Relaxed structures: Ag5Pb2O6

In Ag5Pb2O6, one Pb atom in 4 was replaced by Sn or Sb. All runs used one cell of 26 atoms, in which the atoms and the lattice relaxed.

Sn substituting for Pb in Ag5Pb2O6 (P-31m), 1 in 4, relaxed in r2SCAN (VASP):
{"group": "P312", "cell": {"a": 5.915, "c": 12.889}, "sites": [["Ag", "2h", "1/3", "2/3", 0.1324], ["Ag", "2h", "1/3", "2/3", 0.3575], ["Ag", "6l", 0.3305, 0.1652, 0.7522], ["O", "6l", 0.3108, 0.0366, 0.908], ["O", "6l", 0.3346, 0.0455, 0.4027], ["Pb", "1b", 0, 0, 0.5], ["Pb", "1e", "2/3", "1/3", 0], ["Pb", "1f", "2/3", "1/3", 0.5], ["Sn", "1a", 0, 0, 0]]}

Sn substituting for Pb in Ag5Pb2O6 (P-31m), 1 in 4, relaxed in PBE (VASP):
{"group": "P312", "cell": {"a": 6.009, "c": 12.964}, "sites": [["Ag", "2h", "1/3", "2/3", 0.131], ["Ag", "2h", "1/3", "2/3", 0.3591], ["Ag", "6l", 0.33, 0.1647, 0.2478], ["O", "6l", 0.3107, 0.0355, 0.9075], ["O", "6l", 0.3347, 0.0442, 0.4021], ["Pb", "1b", 0, 0, 0.5], ["Pb", "1e", "2/3", "1/3", 0], ["Pb", "1f", "2/3", "1/3", 0.5], ["Sn", "1a", 0, 0, 0]]}

Sb substituting for Pb in Ag5Pb2O6 (P-31m), 1 in 4, relaxed in PBE (VASP):
{"group": "P312", "cell": {"a": 6.117, "c": 12.687}, "sites": [["Ag", "2h", "1/3", "2/3", 0.1251], ["Ag", "2h", "1/3", "2/3", 0.3654], ["Ag", "6l", 0.3262, 0.1621, 0.246], ["O", "6l", 0.2789, 0.0092, 0.9081], ["O", "6l", 0.3375, 0.043, 0.4021], ["Pb", "1b", 0, 0, 0.5], ["Pb", "1e", "2/3", "1/3", 0], ["Pb", "1f", "2/3", "1/3", 0.5], ["Sb", "1a", 0, 0, 0]]}
